Relaxed structures: FeAlGe

In FeAlGe, every Ge atom was replaced by Sn or Pb. Each began in the structure of FeAlGe, and the atoms and the lattice relaxed within its symmetry.

FeAlGe (I4mm), spin-polarized, relaxed in PBEsol (VASP):
{"group": "I4mm", "cell": {"a": 3.137, "c": 7.849}, "sites": [["Al", "2a", 0, 0, 0.6651], ["Fe", "2a", 0, 0, 0.9993], ["Ge", "2a", 0, 0, 0.3468]]}

FeAlGe (I4mm), spin-polarized, relaxed in WC (GPAW):
{"group": "I4mm", "cell": {"a": 3.151, "c": 7.859}, "sites": [["Al", "2a", 0, 0, 0.6652], ["Fe", "2a", 0, 0, 0.9994], ["Ge", "2a", 0, 0, 0.3466]]}

FeAlGe (I4mm), spin-polarized, relaxed in MS1 (VASP):
{"group": "I4mm", "cell": {"a": 3.155, "c": 7.864}, "sites": [["Al", "2a", 0, 0, 0.6648], ["Fe", "2a", 0, 0, 0.9996], ["Ge", "2a", 0, 0, 0.3468]]}

FeAlGe (I4mm), spin-polarized, relaxed in SCAN (VASP):
{"group": "I4mm", "cell": {"a": 3.134, "c": 7.855}, "sites": [["Al", "2a", 0, 0, 0.6642], ["Fe", "2a", 0, 0, 0.9997], ["Ge", "2a", 0, 0, 0.3473]]}

FeAlSn (I4mm), spin-polarized, relaxed in r2SCAN (VASP):
{"group": "I4mm", "cell": {"a": 3.298, "c": 8.516}, "sites": [["Al", "2a", 0, 0, 0.6527], ["Fe", "2a", 0, 0, 0.0151], ["Sn", "2a", 0, 0, 0.3434]]}

FeAlSn (I4mm), spin-polarized, relaxed in WC (GPAW):
{"group": "I4mm", "cell": {"a": 3.29, "c": 8.491}, "sites": [["Al", "2a", 0, 0, 0.6529], ["Fe", "2a", 0, 0, 0.0148], ["Sn", "2a", 0, 0, 0.3435]]}

FeAlSn (I4mm), spin-polarized, relaxed in MS1 (VASP):
{"group": "I4mm", "cell": {"a": 3.29, "c": 8.571}, "sites": [["Al", "2a", 0, 0, 0.6525], ["Fe", "2a", 0, 0, 0.0139], ["Sn", "2a", 0, 0, 0.3448]]}

FeAlSn (I4mm), spin-polarized, relaxed in SCAN (VASP):
{"group": "I4mm", "cell": {"a": 3.276, "c": 8.577}, "sites": [["Al", "2a", 0, 0, 0.6518], ["Fe", "2a", 0, 0, 0.0147], ["Sn", "2a", 0, 0, 0.3447]]}

FeAlPb (I4mm), spin-polarized, relaxed in PBEsol (VASP) (doubtful: two programs disagree under PBEsol):
{"group": "I4mm", "cell": {"a": 3.21, "c": 10.07}, "sites": [["Al", "2a", 0, 0, 0.6308], ["Fe", "2a", 0, 0, 0.0323], ["Pb", "2a", 0, 0, 0.3481]]}

FeAlPb (I4mm), spin-polarized, relaxed in WC (GPAW):
{"group": "I4mm", "cell": {"a": 3.221, "c": 10.18}, "sites": [["Al", "2a", 0, 0, 0.6306], ["Fe", "2a", 0, 0, 0.0325], ["Pb", "2a", 0, 0, 0.3482]]}

FeAlPb (I4mm), spin-polarized, relaxed in MS1 (VASP):
{"group": "I4mm", "cell": {"a": 3.26, "c": 10.345}, "sites": [["Al", "2a", 0, 0, 0.6315], ["Fe", "2a", 0, 0, 0.0333], ["Pb", "2a", 0, 0, 0.3464]]}

FeAlPb (I4mm), spin-polarized, relaxed in SCAN (VASP):
{"group": "I4mm", "cell": {"a": 3.256, "c": 10.643}, "sites": [["Al", "2a", 0, 0, 0.6275], ["Fe", "2a", 0, 0, 0.0372], ["Pb", "2a", 0, 0, 0.3466]]}

FeAlSn (I4mm), held on the lattice of FeAlGe, spin-polarized, relaxed in r2SCAN (VASP):
{"group": "I4mm", "cell": {"a": 3.152, "c": 7.827}, "sites": [["Al", "2a", 0, 0, 0.6586], ["Fe", "2a", 0, 0, 0.0112], ["Sn", "2a", 0, 0, 0.3415]]}

FeAlSn (I4mm), held on the lattice of FeAlGe, spin-polarized, relaxed in PBEsol (VASP):
{"group": "I4mm", "cell": {"a": 3.137, "c": 7.849}, "sites": [["Al", "2a", 0, 0, 0.6581], ["Fe", "2a", 0, 0, 0.0112], ["Sn", "2a", 0, 0, 0.3419]]}

FeAlSn (I4mm), held on the lattice of FeAlGe, spin-polarized, relaxed in WC (GPAW):
{"group": "I4mm", "cell": {"a": 3.151, "c": 7.86}, "sites": [["Al", "2a", 0, 0, 0.6586], ["Fe", "2a", 0, 0, 0.0108], ["Sn", "2a", 0, 0, 0.3419]]}

FeAlSn (I4mm), held on the lattice of FeAlGe, spin-polarized, relaxed in MS1 (VASP):
{"group": "I4mm", "cell": {"a": 3.155, "c": 7.87}, "sites": [["Al", "2a", 0, 0, 0.6584], ["Fe", "2a", 0, 0, 0.0107], ["Sn", "2a", 0, 0, 0.3421]]}

FeAlSn (I4mm), held on the lattice of FeAlGe, spin-polarized, relaxed in SCAN (VASP):
{"group": "I4mm", "cell": {"a": 3.135, "c": 7.855}, "sites": [["Al", "2a", 0, 0, 0.6576], ["Fe", "2a", 0, 0, 0.0115], ["Sn", "2a", 0, 0, 0.3421]]}
